Relaxed structures: In3Al2P5

In In3Al2P5, every P atom was replaced by N, As or Sb. Each began in the structure of In3Al2P5, and the atoms and the lattice relaxed within its symmetry.

In3Al2P5 (I-4m2), relaxed in LAK (VASP):
{"group": "I-4m2", "cell": {"a": 4.079, "c": 29.035}, "sites": [["Al", "4e", 0, 0, 0.2952], ["In", "2b", 0, 0, 0.5], ["In", "4e", 0, 0, 0.1065], ["P", "2c", 0, 0.5, 0.25], ["P", "4f", 0, 0.5, 0.0532], ["P", "4f", 0, 0.5, 0.6604]]}

In3Al2P5 (I-4m2), relaxed in AM05 (SIESTA):
{"group": "I-4m2", "cell": {"a": 4.062, "c": 28.742}, "sites": [["Al", "4e", 0, 0, 0.2955], ["In", "2b", 0, 0, 0.5], ["In", "4e", 0, 0, 0.1062], ["P", "2c", 0, 0.5, 0.25], ["P", "4f", 0, 0.5, 0.0531], ["P", "4f", 0, 0.5, 0.6597]]}

In3Al2N5 (I-4m2), relaxed in PBEsol (VASP):
{"group": "I-4m2", "cell": {"a": 3.352, "c": 23.652}, "sites": [["Al", "4e", 0, 0, 0.2909], ["In", "2b", 0, 0, 0.5], ["In", "4e", 0, 0, 0.112], ["N", "2c", 0, 0.5, 0.25], ["N", "4f", 0, 0.5, 0.056], ["N", "4f", 0, 0.5, 0.6686]]}

In3Al2N5 (I-4m2), relaxed in AM05 (SIESTA):
{"group": "I-4m2", "cell": {"a": 3.371, "c": 23.717}, "sites": [["Al", "4e", 0, 0, 0.2905], ["In", "2b", 0, 0, 0.5], ["In", "4e", 0, 0, 0.1126], ["N", "2c", 0, 0.5, 0.25], ["N", "4f", 0, 0.5, 0.0563], ["N", "4f", 0, 0.5, 0.6692]]}

In3Al2As5 (I-4m2), relaxed in PBEsol (VASP):
{"group": "I-4m2", "cell": {"a": 4.188, "c": 29.615}, "sites": [["Al", "4e", 0, 0, 0.2958], ["As", "2c", 0, 0.5, 0.25], ["As", "4f", 0, 0.5, 0.0529], ["As", "4f", 0, 0.5, 0.6591], ["In", "2b", 0, 0, 0.5], ["In", "4e", 0, 0, 0.1057]]}

In3Al2As5 (I-4m2), relaxed in AM05 (SIESTA):
{"group": "I-4m2", "cell": {"a": 4.215, "c": 29.822}, "sites": [["Al", "4e", 0, 0, 0.2958], ["As", "2c", 0, 0.5, 0.25], ["As", "4f", 0, 0.5, 0.0529], ["As", "4f", 0, 0.5, 0.6592], ["In", "2b", 0, 0, 0.5], ["In", "4e", 0, 0, 0.1058]]}

In3Al2Sb5 (I-4m2), relaxed in PBEsol (VASP):
{"group": "I-4m2", "cell": {"a": 4.513, "c": 31.816}, "sites": [["Al", "4e", 0, 0, 0.2967], ["In", "2b", 0, 0, 0.5], ["In", "4e", 0, 0, 0.1045], ["Sb", "2c", 0, 0.5, 0.25], ["Sb", "4f", 0, 0.5, 0.0523], ["Sb", "4f", 0, 0.5, 0.6571]]}

In3Al2Sb5 (I-4m2), relaxed in LAK (VASP):
{"group": "I-4m2", "cell": {"a": 4.606, "c": 32.66}, "sites": [["Al", "4e", 0, 0, 0.2037], ["In", "2a", 0, 0, 0], ["In", "4e", 0, 0, 0.3947], ["Sb", "2d", 0, 0.5, 0.75], ["Sb", "4f", 0, 0.5, 0.1581], ["Sb", "4f", 0, 0.5, 0.5527]]}

In3Al2Sb5 (I-4m2), relaxed in AM05 (SIESTA):
{"group": "I-4m2", "cell": {"a": 4.538, "c": 32.034}, "sites": [["Al", "4e", 0, 0, 0.2966], ["In", "2b", 0, 0, 0.5], ["In", "4e", 0, 0, 0.1047], ["Sb", "2c", 0, 0.5, 0.25], ["Sb", "4f", 0, 0.5, 0.0523], ["Sb", "4f", 0, 0.5, 0.6574]]}

In3Al2As5 (I-4m2), held on the lattice of In3Al2P5, relaxed in PBEsol (VASP):
{"group": "I-4m2", "cell": {"a": 4.038, "c": 28.556}, "sites": [["Al", "4e", 0, 0, 0.2956], ["As", "2c", 0, 0.5, 0.25], ["As", "4f", 0, 0.5, 0.0531], ["As", "4f", 0, 0.5, 0.6597], ["In", "2b", 0, 0, 0.5], ["In", "4e", 0, 0, 0.1061]]}

In3Al2As5 (I-4m2), held on the lattice of In3Al2P5, relaxed in AM05 (SIESTA):
{"group": "I-4m2", "cell": {"a": 4.062, "c": 28.742}, "sites": [["Al", "4e", 0, 0, 0.2045], ["As", "2d", 0, 0.5, 0.75], ["As", "4f", 0, 0.5, 0.1598], ["As", "4f", 0, 0.5, 0.5531], ["In", "2a", 0, 0, 0], ["In", "4e", 0, 0, 0.3938]]}
